Relaxed structures: Ba3Cu2Si4

One point defect at a time was put into Ba3Cu2Si4: Si vacancy (next to 2 Cu and 1 Si); Si-on-Cu antisite; Si interstitial. The perfect cell has 27 atoms. Its lattice was held, and the atoms relaxed.

Ba3Cu2Si4 (C2/m), relaxed in PBEsol:
{"group": "C2/m", "cell": {"a": 12.276, "b": 4.072, "c": 8.752, "beta": 92.09}, "sites": [["Ba", "2a", 0, 0, 0], ["Ba", "4i", 0.1675, 0.5, 0.6637], ["Cu", "4i", 0.109, 0.5, 0.2774], ["Si", "4i", 0.0517, 0, 0.3878], ["Si", "4i", 0.2199, 0.5, 0.0625]]}

A neutral Si vacancy (next to 2 Cu and 1 Si) in Ba3Cu2Si4 (C2/m), 27-atom cell, relaxed in r2SCAN:
26
Lattice="6.2384 -6.1644 0.0093 -6.2384 -6.1644 -0.0093 0.2648 0 -8.8681" pbc="T T T"
Ba -5.96 -6.164 -8.818
Si -3.227 -8.21 -8.358
Si -3.227 -4.119 -8.358
Si 3.007 -6.164 -8.279
Cu 1.697 -9.897 -6.524
Cu 1.697 -2.432 -6.524
Cu 1.582 -6.164 -6.404
Ba -1.758 -10.325 -5.863
Ba -1.971 -6.164 -5.912
Ba -1.758 -2.004 -5.863
Si 0.789 -8.144 -5.387
Si 0.789 -4.185 -5.387
Si -0.615 -8.196 -3.453
Si -0.615 -4.133 -3.453
Si 5.623 -6.164 -3.295
Ba 2.09 -10.266 -2.997
Ba 2.09 -2.063 -2.997
Ba 2.163 -6.164 -2.94
Cu -1.359 -6.164 -2.484
Cu -1.323 -10.249 -2.428
Cu -1.323 -2.08 -2.428
Si -2.75 -6.164 -0.578
Si 3.517 -8.215 -0.529
Si 3.517 -4.113 -0.529
Ba -0.019 -8.184 -0.035
Ba -0.019 -4.145 -0.035

A neutral Si vacancy (next to 2 Cu and 1 Si) in Ba3Cu2Si4 (C2/m), 27-atom cell, relaxed in PBEsol:
26
Lattice="6.1378 -6.1077 -0.0159 -6.1378 -6.1077 0.0159 0.296 0 -8.7473" pbc="T T T"
Ba -5.82 -6.108 -8.642
Si -3.125 -8.135 -8.228
Si 2.991 -6.108 -8.188
Si -3.125 -4.08 -8.228
Cu 1.679 -9.851 -6.427
Cu 1.679 -2.365 -6.427
Cu 1.579 -6.108 -6.33
Ba -1.731 -10.229 -5.781
Ba -1.933 -6.108 -5.825
Ba -1.731 -1.986 -5.781
Si 0.788 -8.068 -5.329
Si 0.788 -4.148 -5.329
Si -0.585 -8.122 -3.395
Si -0.585 -4.093 -3.395
Si 5.556 -6.108 -3.255
Ba 2.084 -10.171 -2.966
Ba 2.084 -2.044 -2.966
Ba 2.135 -6.108 -2.907
Cu -1.282 -10.153 -2.395
Cu -1.316 -6.108 -2.442
Cu -1.282 -2.063 -2.395
Si -2.705 -6.108 -0.572
Si 3.457 -8.136 -0.548
Si 3.457 -4.079 -0.548
Ba -0.012 -8.12 -0.029
Ba -0.012 -4.096 -0.029

A neutral Si-on-Cu antisite in Ba3Cu2Si4 (C2/m), 27-atom cell, relaxed in r2SCAN:
27
Lattice="6.2384 -6.1644 0.0093 -6.2384 -6.1644 -0.0093 0.2648 0 -8.8681" pbc="T T T"
Ba 0.277 -8.239 -8.843
Ba 0.277 -4.089 -8.843
Si -3.233 -8.243 -8.338
Si 2.968 -6.164 -8.336
Si -3.233 -4.086 -8.338
Cu 1.567 -10.275 -6.389
Cu 1.574 -6.164 -6.417
Cu 1.567 -2.053 -6.389
Ba 4.339 -8.205 -5.892
Ba -1.894 -6.164 -5.914
Ba 4.339 -4.123 -5.892
Si 0.834 -8.189 -5.414
Si -5.408 -6.164 -5.406
Si 0.834 -4.14 -5.414
Si -0.593 -8.264 -3.443
Si 5.692 -6.164 -3.419
Si -0.593 -4.064 -3.443
Ba 2.138 -10.267 -2.961
Ba 2.157 -6.164 -2.955
Ba 2.138 -2.061 -2.961
Cu -1.313 -10.287 -2.467
Si -1.273 -6.164 -2.528
Cu -1.313 -2.042 -2.467
Si 3.531 -8.199 -0.554
Si -2.727 -6.164 -0.556
Si 3.531 -4.129 -0.554
Ba 6.237 -6.164 0.005

A neutral Si-on-Cu antisite in Ba3Cu2Si4 (C2/m), 27-atom cell, relaxed in PBEsol:
27
Lattice="6.1378 -6.1077 -0.0159 -6.1378 -6.1077 0.0159 0.296 0 -8.7473" pbc="T T T"
Ba 0.304 -8.162 -8.727
Ba 0.304 -4.053 -8.727
Si -3.142 -8.169 -8.199
Si 2.949 -6.108 -8.233
Si -3.142 -4.046 -8.199
Cu 1.565 -10.178 -6.312
Cu 1.563 -6.108 -6.339
Cu 1.565 -2.037 -6.312
Ba 4.281 -8.125 -5.825
Ba -1.847 -6.108 -5.82
Ba 4.281 -4.09 -5.825
Si 0.833 -8.118 -5.355
Si 0.833 -4.097 -5.355
Si -5.299 -6.108 -5.317
Si -0.557 -8.197 -3.391
Si 5.633 -6.108 -3.383
Si -0.557 -4.018 -3.391
Ba 2.132 -10.171 -2.929
Ba 2.145 -6.108 -2.932
Ba 2.132 -2.044 -2.929
Si -1.233 -6.108 -2.478
Cu -1.274 -10.195 -2.422
Cu -1.274 -2.02 -2.422
Si 3.465 -8.126 -0.565
Si 3.465 -4.089 -0.565
Si -2.703 -6.108 -0.54
Ba 6.134 -6.108 -0.018

A neutral Si interstitial in Ba3Cu2Si4 (C2/m), 27-atom cell, relaxed in r2SCAN:
28
Lattice="6.2384 -6.1644 0.0093 -6.2384 -6.1644 -0.0093 0.2648 0 -8.8681" pbc="T T T"
Ba 0.396 -8.196 -8.763
Ba -5.843 -6.188 -8.772
Ba 0.413 -4.11 -8.688
Si -3.126 -8.167 -8.258
Si 3.113 -6.217 -8.249
Si -3.132 -4.11 -8.247
Cu 1.756 -10.274 -6.314
Ba -1.602 -10.274 -6.195
Cu 1.751 -6.171 -6.24
Cu 1.751 -2.048 -6.24
Ba -1.72 -6.14 -5.802
Ba -1.72 -2.079 -5.802
Si -5.293 -6.121 -5.351
Si 0.945 -8.262 -5.342
Si 1.354 -4.11 -5.026
Cu 3.515 -4.11 -3.676
Si -0.694 -8.24 -3.479
Si 5.544 -6.144 -3.47
Si -0.403 -4.11 -3.292
Ba -3.952 -4.11 -2.886
Ba -4.155 -7.952 -2.753
Ba 2.084 -6.432 -2.743
Cu -1.207 -6.157 -2.389
Cu -1.207 -2.062 -2.389
Si -0.939 -10.274 -2.226
Si 3.445 -4.11 -0.615
Si 3.712 -8.266 -0.419
Si -2.526 -6.118 -0.428

A neutral Si interstitial in Ba3Cu2Si4 (C2/m), 27-atom cell, relaxed in PBEsol:
28
Lattice="6.1378 -6.1077 -0.0159 -6.1378 -6.1077 0.0159 0.296 0 -8.7473" pbc="T T T"
Ba 0.423 -8.108 -8.638
Ba -5.715 -6.143 -8.622
Ba 0.441 -4.072 -8.558
Si 3.094 -6.159 -8.152
Si -3.044 -8.093 -8.136
Si -3.072 -4.072 -8.139
Cu 1.745 -10.179 -6.235
Cu 1.753 -6.113 -6.162
Cu 1.753 -2.03 -6.162
Ba -1.566 -10.179 -6.114
Ba -1.674 -6.072 -5.719
Ba -1.674 -2.071 -5.719
Si 0.936 -8.182 -5.284
Si -5.202 -6.07 -5.268
Si 1.379 -4.072 -4.952
Cu 3.509 -4.072 -3.58
Si 5.434 -6.073 -3.459
Si -0.704 -8.178 -3.443
Si -0.365 -4.072 -3.231
Ba -3.859 -4.072 -2.845
Ba -4.082 -7.855 -2.701
Ba 2.056 -6.396 -2.716
Cu -1.177 -6.105 -2.359
Cu -1.177 -2.038 -2.359
Si -0.832 -10.179 -2.129
Si 3.365 -4.072 -0.665
Si 3.657 -8.191 -0.427
Si -2.481 -6.06 -0.411
